Computed properties of SnZn5S2Se4 (C2/m)

SnZn5S2Se4 was derived from SnGe5S2Se4 (C2/m; itself made from GeSe by substitution) by replacing Ge by Zn.

Method
Structure relaxed by r2SCAN in the program VASP. Also run on that structure: the hybrid HSE06 (VASP). Relaxed separately: PBEsol (VASP).

Computing times, on virtual CPUs of a shared Intel Xeon server
Method | k-points | One run
r2SCAN (VASP) | 8×4×8 | 5.7 min on 16 CPUs
PBEsol (VASP) | 8×4×8 | 3.3 min on 6 CPUs
HSE06 (VASP) | 4×2×4 | 20 min on 16 CPUs
One run is the wall time to compute the 12-atom cell from scratch, at fixed geometry with those k-points, plus any analysis of its bands, orbitals and charges, which differs between methods.

A machine-learned potential finds that this structure, once disturbed, distorts and gains at least 145 meV per atom. The formation energy's elemental references include the S8 molecule.

Structure
The crystal is monoclinic (C2/m). Its primitive cell in POSCAR format:
SnZn5S2Se4
1.0
0 3.8844 0
-1.7684 0 8.1222
7.9367 -1.9422 -0.1183
S Zn Se Sn
2 5 4 1
Direct
0.3368 0.4482 0.6737
0.6632 0.5518 0.3263
0.1807 0.3028 0.3614
0.8193 0.6972 0.6386
0.5 0.5 0
0.161 0.7221 0.322
0.839 0.2779 0.678
0.0076 0.7312 0.0152
0.6861 0.1207 0.3721
0.3139 0.8793 0.6279
0.9924 0.2688 0.9848
0.5 0 0

Sn has 6 Se at 2.90 to 2.98 Å.

Properties
Property | Method and value
Band gap (eV) | r2SCAN gives 0.13, HSE06 gives 0.48, PBEsol gives 0.00
Formation energy (eV/atom) | r2SCAN gives −0.547, PBEsol gives −0.443
Volume per atom (Å³) | r2SCAN gives 20.80, PBEsol gives 19.85

Stability
At 0 K, the machine-learned potential PET-MAD-S 1.6 finds it unstable, with imaginary vibration at the zone centre (down to 64i cm⁻¹).